Tetragonal PbCdI4 from first principles

This crystal was derived from PbCdF4 (P4/mmm; itself made from CdF2 by substitution) by replacing F by I.

Method
PBE: plane-wave DFT (Quantum ESPRESSO), gave the structure
PBE0: hybrid DFT (VASP), at the PBE geometry
PET-MAD-S 1.6: machine-learned potential, relaxed for itself
TPSS: meta-GGA DFT (VASP), at the PBE geometry

Computing times, on virtual CPUs of a shared server
Method | k-points | One run
PBE (Quantum ESPRESSO) | 5×5×3 | 3.3 min on 1 CPU
TPSS (VASP) | 5×5×3 | not given
PBE0 (VASP) | 3×3×2 | not given
PET-MAD-S 1.6 | n/a | under 1 s on 1 CPU
One run is the wall time to compute the 6-atom cell from scratch, at fixed geometry with those k-points, plus any analysis of its bands, orbitals and charges, which differs between methods.

A machine-learned potential finds that this structure, once disturbed, distorts and gains at least 203 meV per atom. The PBE0 k-mesh misses a band edge, which was reached by a step of 0.08 eV along the PBE bands. Spin-orbit coupling is left out of the properties listed below, though the crystal holds I and Pb. The formation energy's elemental references include the I2 molecule.

Structure
Tetragonal, P4/mmm (No. 123), with a = 5.509 Å, c = 7.856 Å
I 4i (0, 1/2, 0.241)
Cd 1a (0, 0, 0)
Pb 1d (1/2, 1/2, 1/2)

Cd has 8 I at 3.34 Å; Pb has 8 I at 3.42 Å.

Properties
Property | Method and value
Band gap (eV) | PBE gives 0.09, PBE0 gives 1.52, TPSS gives 0.25
Formation energy (eV/atom) | PBE gives −0.495, PET-MAD-S 1.6 gives −0.626
Volume per atom (Å³) | PBE gives 39.74, PET-MAD-S 1.6 gives 38.58
Highest TO phonon at Γ (cm⁻¹) | PBE gives 101, PET-MAD-S 1.6 gives 107

Stability
At 0 K, PBE finds it unstable, with imaginary vibration at the zone centre (down to 68i cm⁻¹).